Relaxed structures: CsSrInCl6

In CsSrInCl6, every Cl atom was replaced by Br or I. Each began in the structure of CsSrInCl6, and the atoms and the lattice relaxed within its symmetry.

CsSrInCl6 (P312), relaxed in PBEsol (our DFT code):
{"group": "P312", "cell": {"a": 7.112, "c": 7.425}, "sites": [["Cl", "6l", 0.3879, 0.0358, 0.6997], ["Cs", "1a", 0, 0, 0], ["In", "1f", "2/3", "1/3", 0.5], ["Sr", "1d", "1/3", "2/3", 0.5]]}

CsSrInCl6 (P312), relaxed in vdW-DF3-opt2 (Quantum ESPRESSO):
{"group": "P312", "cell": {"a": 7.167, "c": 7.168}, "sites": [["Cl", "6l", 0.3922, 0.0348, 0.71], ["Cs", "1a", 0, 0, 0], ["In", "1f", "2/3", "1/3", 0.5], ["Sr", "1d", "1/3", "2/3", 0.5]]}

CsSrInCl6 (P312), relaxed in r2SCAN+D3(BJ) (our DFT code):
{"group": "P312", "cell": {"a": 7.142, "c": 7.374}, "sites": [["Cl", "6l", 0.3888, 0.0369, 0.7018], ["Cs", "1a", 0, 0, 0], ["In", "1f", "2/3", "1/3", 0.5], ["Sr", "1d", "1/3", "2/3", 0.5]]}

CsSrInCl6 (P312), relaxed in optB88-vdW (CP2K):
{"group": "P312", "cell": {"a": 7.22, "c": 7.213}, "sites": [["Cl", "6l", 0.3932, 0.0338, 0.7105], ["Cs", "1a", 0, 0, 0], ["In", "1f", "2/3", "1/3", 0.5], ["Sr", "1d", "1/3", "2/3", 0.5]]}

CsSrInBr6 (P312), relaxed in PBEsol (our DFT code):
{"group": "P312", "cell": {"a": 7.452, "c": 7.814}, "sites": [["Br", "6l", 0.3842, 0.0336, 0.7035], ["Cs", "1a", 0, 0, 0], ["In", "1f", "2/3", "1/3", 0.5], ["Sr", "1d", "1/3", "2/3", 0.5]]}

CsSrInBr6 (P312), relaxed in vdW-DF3-opt2 (Quantum ESPRESSO):
{"group": "P312", "cell": {"a": 7.551, "c": 7.41}, "sites": [["Br", "6l", 0.3929, 0.0319, 0.719], ["Cs", "1a", 0, 0, 0], ["In", "1f", "2/3", "1/3", 0.5], ["Sr", "1d", "1/3", "2/3", 0.5]]}

CsSrInBr6 (P312), relaxed in optB88-vdW (CP2K) (doubtful: it relaxed to a cell whose proportions differ from the given one's by over 8%):
{"group": "P312", "cell": {"a": 7.639, "c": 7.341}, "sites": [["Br", "6l", 0.398, 0.0308, 0.7245], ["Cs", "1a", 0, 0, 0], ["In", "1f", "2/3", "1/3", 0.5], ["Sr", "1d", "1/3", "2/3", 0.5]]}

CsSrInI6 (P312), relaxed in PBEsol (our DFT code):
{"group": "P312", "cell": {"a": 7.994, "c": 8.32}, "sites": [["Cs", "1a", 0, 0, 0], ["I", "6l", 0.3808, 0.0304, 0.7083], ["In", "1f", "2/3", "1/3", 0.5], ["Sr", "1d", "1/3", "2/3", 0.5]]}

CsSrInI6 (P312), relaxed in vdW-DF3-opt2 (Quantum ESPRESSO) (doubtful: it relaxed to a cell whose proportions differ from the given one's by over 8%):
{"group": "P312", "cell": {"a": 8.129, "c": 7.803}, "sites": [["Cs", "1a", 0, 0, 0], ["I", "6l", 0.3912, 0.0283, 0.7274], ["In", "1f", "2/3", "1/3", 0.5], ["Sr", "1d", "1/3", "2/3", 0.5]]}

CsSrInI6 (P312), relaxed in r2SCAN+D3(BJ) (our DFT code):
{"group": "P312", "cell": {"a": 8.093, "c": 8.095}, "sites": [["Cs", "1a", 0, 0, 0], ["I", "6l", 0.3851, 0.0309, 0.716], ["In", "1f", "2/3", "1/3", 0.5], ["Sr", "1d", "1/3", "2/3", 0.5]]}

CsSrInI6 (P312), relaxed in optB88-vdW (CP2K) (doubtful: it relaxed to a cell whose proportions differ from the given one's by over 8%):
{"group": "P312", "cell": {"a": 8.205, "c": 7.831}, "sites": [["Cs", "1a", 0, 0, 0], ["I", "6l", 0.3927, 0.0266, 0.7297], ["In", "1f", "2/3", "1/3", 0.5], ["Sr", "1d", "1/3", "2/3", 0.5]]}

CsSrInBr6 (P312), held on the lattice of CsSrInCl6, relaxed in r2SCAN (our DFT code):
{"group": "P312", "cell": {"a": 7.163, "c": 7.549}, "sites": [["Br", "6l", 0.3807, 0.0314, 0.7172], ["Cs", "1a", 0, 0, 0], ["In", "1f", "2/3", "1/3", 0.5], ["Sr", "1d", "1/3", "2/3", 0.5]]}

CsSrInBr6 (P312), held on the lattice of CsSrInCl6, relaxed in PBEsol (our DFT code):
{"group": "P312", "cell": {"a": 7.112, "c": 7.425}, "sites": [["Br", "6l", 0.383, 0.0301, 0.7216], ["Cs", "1a", 0, 0, 0], ["In", "1f", "2/3", "1/3", 0.5], ["Sr", "1d", "1/3", "2/3", 0.5]]}

CsSrInBr6 (P312), held on the lattice of CsSrInCl6, relaxed in vdW-DF3-opt2 (Quantum ESPRESSO):
{"group": "P312", "cell": {"a": 7.162, "c": 7.185}, "sites": [["Br", "6l", 0.3944, 0.0274, 0.7359], ["Cs", "1a", 0, 0, 0], ["In", "1f", "2/3", "1/3", 0.5], ["Sr", "1d", "1/3", "2/3", 0.5]]}

CsSrInBr6 (P312), held on the lattice of CsSrInCl6, relaxed in optB88-vdW (CP2K):
{"group": "P312", "cell": {"a": 7.221, "c": 7.211}, "sites": [["Br", "6l", 0.3987, 0.0261, 0.7389], ["Cs", "1a", 0, 0, 0], ["In", "1f", "2/3", "1/3", 0.5], ["Sr", "1d", "1/3", "2/3", 0.5]]}
